Relaxed structures: Ti2Te2P

Sheets with different numbers of (0001) layers were taken from layered Ti2Te2P, stacked as in the bulk. Indices refer to the conventional cell of the ordered crystal (R-3m). Each sheet stands free in vacuum, and its atoms and in-plane lattice relaxed.

Ti2Te2P (R-3m), relaxed in rev-vdW-DF2 (Quantum ESPRESSO):
{"group": "R-3m", "cell": {"a": 3.639, "c": 28.533}, "sites": [["P", "3a", 0, 0, 0], ["Te", "6c", 0, 0, 0.2235], ["Ti", "6c", 0, 0, 0.3795]]}

Ti2Te2P (R-3m), relaxed in LDA (VASP):
{"group": "R-3m", "cell": {"a": 3.578, "c": 27.648}, "sites": [["P", "3a", 0, 0, 0], ["Te", "6c", 0, 0, 0.2215], ["Ti", "6c", 0, 0, 0.3802]]}

Ti2Te2P (R-3m), relaxed in optB88-vdW (SIESTA):
{"group": "R-3m", "cell": {"a": 3.681, "c": 29.145}, "sites": [["P", "3a", 0, 0, 0], ["Te", "6c", 0, 0, 0.2249], ["Ti", "6c", 0, 0, 0.3788]]}

A sheet of Ti2Te2P (R-3m), 1 layer, relaxed in rev-vdW-DF2 (Quantum ESPRESSO):
5
Lattice="3.6265 0 0 -1.8132 3.1406 0 0 0 19.2706" pbc="T T F"
Te 0 2.094 6.487
Ti 1.813 1.047 8.319
P 0 0 9.635
Ti 0 2.094 10.952
Te 1.813 1.047 12.784

A sheet of Ti2Te2P (R-3m), 1 layer, relaxed in optB88-vdW (SIESTA):
5
Lattice="3.672 0 0 -1.836 3.18 0 0 0 19.2706" pbc="T T F"
Te 0 2.12 6.466
Ti 1.836 1.06 8.31
P 0 0 9.635
Ti 0 2.12 10.96
Te 1.836 1.06 12.805

A sheet of Ti2Te2P (R-3m), 2 layers, relaxed in rev-vdW-DF2 (Quantum ESPRESSO):
10
Lattice="3.631 0 0 -1.8155 3.1446 0 0 0 28.7574" pbc="T T F"
Te 0 2.096 6.431
Ti 1.816 1.048 8.263
P 0 0 9.578
Ti 0 2.096 10.899
Te 1.816 1.048 12.721
Te 0 0 16.037
Ti 0 2.096 17.858
P 1.816 1.048 19.179
Ti 0 0 20.494
Te 0 2.096 22.327

A sheet of Ti2Te2P (R-3m), 2 layers, relaxed in optB88-vdW (SIESTA):
10
Lattice="3.6754 0 0 -1.8377 3.183 0 0 0 28.7574" pbc="T T F"
Te 0 2.122 6.337
Ti 1.838 1.061 8.182
P 0 0 9.506
Ti 0 2.122 10.835
Te 1.838 1.061 12.672
Te 0 0 16.086
Ti 0 2.122 17.923
P 1.838 1.061 19.252
Ti 0 0 20.575
Te 0 2.122 22.42

A sheet of Ti2Te2P (R-3m), 3 layers, relaxed in rev-vdW-DF2 (Quantum ESPRESSO):
15
Lattice="3.6323 0 0 -1.8161 3.1456 0 0 0 38.2443" pbc="T T F"
Te 0 2.097 6.388
Ti 1.816 1.049 8.22
P 0 0 9.535
Ti 0 2.097 10.857
Te 1.816 1.049 12.677
Te 0 0 15.98
Ti 0 2.097 17.803
P 1.816 1.049 19.122
Ti 0 0 20.441
Te 0 2.097 22.264
Te 1.816 1.049 25.567
Ti 0 0 27.387
P 0 2.097 28.709
Ti 1.816 1.049 30.024
Te 0 0 31.857

A sheet of Ti2Te2P (R-3m), 3 layers, relaxed in LDA (VASP):
15
Lattice="3.5674 0 0 -1.7837 3.0894 0 0 0 38.2443" pbc="T T F"
Te 0 2.06 6.717
Ti 1.784 1.03 8.534
P 0 0 9.828
Ti 0 2.06 11.132
Te 1.784 1.03 12.931
Te 0 0 16.021
Ti 0 2.06 17.822
P 1.784 1.03 19.122
Ti 0 0 20.422
Te 0 2.06 22.224
Te 1.784 1.03 25.313
Ti 0 0 27.112
P 0 2.06 28.416
Ti 1.784 1.03 29.711
Te 0 0 31.528

A sheet of Ti2Te2P (R-3m), 3 layers, relaxed in optB88-vdW (SIESTA):
15
Lattice="3.6772 0 0 -1.8386 3.1845 0 0 0 38.2443" pbc="T T F"
Te 0 2.123 6.23
Ti 1.839 1.062 8.074
P 0 0 9.396
Ti 0 2.123 10.725
Te 1.839 1.062 12.56
Te 0 0 15.96
Ti 0 2.123 17.796
P 1.839 1.062 19.122
Ti 0 0 20.448
Te 0 2.123 22.285
Te 1.839 1.062 25.685
Ti 0 0 27.52
P 0 2.123 28.848
Ti 1.839 1.062 30.171
Te 0 0 32.015
